Relaxed structures: MnFeAgAl3

In MnFeAgAl3, every Ag atom was replaced by Zn or Au. Each began in the structure of MnFeAgAl3, and the atoms and the lattice relaxed within its symmetry.

MnFeZnAl3 (I4/mmm), spin-polarized, relaxed in HSE06 (our DFT code) (doubtful):
{"group": "I4/mmm", "cell": {"a": 4.562, "c": 16.816}, "sites": [["Al", "4d", 0, 0.5, 0.25], ["Al", "8g", 0, 0.5, 0.0845], ["Fe", "4e", 0, 0, 0.3321], ["Mn", "4e", 0, 0, 0.1687], ["Zn", "2a", 0, 0, 0], ["Zn", "2b", 0, 0, 0.5]]}

MnFeAuAl3 (I4/mmm), spin-polarized, unstable to distortion according to a learned potential, relaxed in SCAN+rVV10 (VASP) (doubtful):
{"group": "I4/mmm", "cell": {"a": 4.104, "c": 19.38}, "sites": [["Al", "4d", 0, 0.5, 0.25], ["Al", "8g", 0, 0.5, 0.0929], ["Au", "2a", 0, 0, 0], ["Au", "2b", 0, 0, 0.5], ["Fe", "4e", 0, 0, 0.3291], ["Mn", "4e", 0, 0, 0.1724]]}

MnFeAuAl3 (I4/mmm), spin-polarized, unstable to distortion according to a learned potential, relaxed in HSE06 (our DFT code) (doubtful):
{"group": "I4/mmm", "cell": {"a": 4.415, "c": 18.056}, "sites": [["Al", "4d", 0, 0.5, 0.25], ["Al", "8g", 0, 0.5, 0.0908], ["Au", "2a", 0, 0, 0], ["Au", "2b", 0, 0, 0.5], ["Fe", "4e", 0, 0, 0.3254], ["Mn", "4e", 0, 0, 0.1725]]}

MnFeZnAl3 (I4/mmm), held on the lattice of MnFeAgAl3, spin-polarized, relaxed in PBEsol (our DFT code):
{"group": "I4/mmm", "cell": {"a": 4.025, "c": 19.653}, "sites": [["Al", "4d", 0, 0.5, 0.25], ["Al", "8g", 0, 0.5, 0.0984], ["Fe", "4e", 0, 0, 0.3281], ["Mn", "4e", 0, 0, 0.1721], ["Zn", "2a", 0, 0, 0], ["Zn", "2b", 0, 0, 0.5]]}

MnFeZnAl3 (I4/mmm), held on the lattice of MnFeAgAl3, spin-polarized, relaxed in HSE06 (our DFT code) (doubtful):
{"group": "I4/mmm", "cell": {"a": 4.214, "c": 19.891}, "sites": [["Al", "4d", 0, 0.5, 0.25], ["Al", "8g", 0, 0.5, 0.0943], ["Fe", "4e", 0, 0, 0.3281], ["Mn", "4e", 0, 0, 0.1729], ["Zn", "2a", 0, 0, 0], ["Zn", "2b", 0, 0, 0.5]]}
